Crystal record: Ga2AlAs3 (P-3m1)

Ga2AlAs3 was derived from In2AlAs3 (P-3m1; itself made from InAs by substitution) by replacing In by Ga.

We optimised the atoms and lattice with plane-wave r2SCAN in our DFT code, keeping the symmetry. For comparison we relaxed it with PBEsol (our DFT code).

Computing times, on virtual CPUs of a shared AMD EPYC server
Method | k-points | One run
r2SCAN (our DFT code) | 10×10×4 | 29 s on 1 CPU
PBEsol (our DFT code) | 10×10×4 | 27 s on 1 CPU
rSCAN (GPAW) | 10×10×4 | not given
MS1 (VASP) | 10×10×4 | not given
HSE06 (our DFT code) | 8×8×3 | 58 s on 2 CPUs
One run is the wall time to compute the 6-atom cell from scratch, at fixed geometry with those k-points, plus any analysis of its bands, orbitals and charges, which differs between methods.

A machine-learned potential finds that this structure, once disturbed, distorts and gains at least 134 meV per atom. The plasma energy is the unscreened one, from the bands' slopes on the Fermi surface, which was sampled on a fine grid of its own, and not on the k-mesh. It is not the plasmon's energy, which is shifted by transitions between bands. Among metals that have been measured, Drude fits to optical data mostly come within 10% of such values for simple and noble metals. They are up to about 40% lower for transition metals and their compounds, and lower still for strongly correlated ones. The mean over directions is a root mean square. The product ρλ of resistivity and mean free path follows from the Fermi surface alone, which was sampled on a fine grid of its own, and not on the k-mesh. It assumes one mean free path λ for all electrons, and gives neither ρ nor λ by itself. The smaller it is, the less resistivity a thin film's or wire's surfaces add. As a guide to real films it is rough: among metals that have been measured, fits to resistivity against thickness match it for some, and are larger for most, at times tenfold. The mean over directions is a harmonic one.

Method | Formation energy (eV/atom) | Volume per atom (Å³) | Drude plasma energy (mean over directions), in eV | Resistivity times mean free path, ρλ (mean over directions), in 10⁻¹⁶ Ω m²
r2SCAN | −0.111 | 18.74 | 6.84 | 9.5
PBEsol | −0.105 | 18.50 | 7.27 | 8.5

It has no band gap in r2SCAN, and the states at the Fermi level are mainly As p. It has none in HSE06 either.

At 0 K, PBEsol finds no imaginary vibration at the zone centre.

data_Ga2AlAs3
_symmetry_space_group_name_H-M 'P-3m1'
_symmetry_Int_Tables_number 164
_cell_length_a 3.756
_cell_length_b 3.756
_cell_length_c 9.201
_cell_angle_alpha 90
_cell_angle_beta 90
_cell_angle_gamma 120
loop_
_atom_site_label
_atom_site_fract_x
_atom_site_fract_y
_atom_site_fract_z
Al1 0 0 0.5
As1 0.6667 0.3333 0.3381
As2 0 0 0
Ga1 0.3333 0.6667 0.1667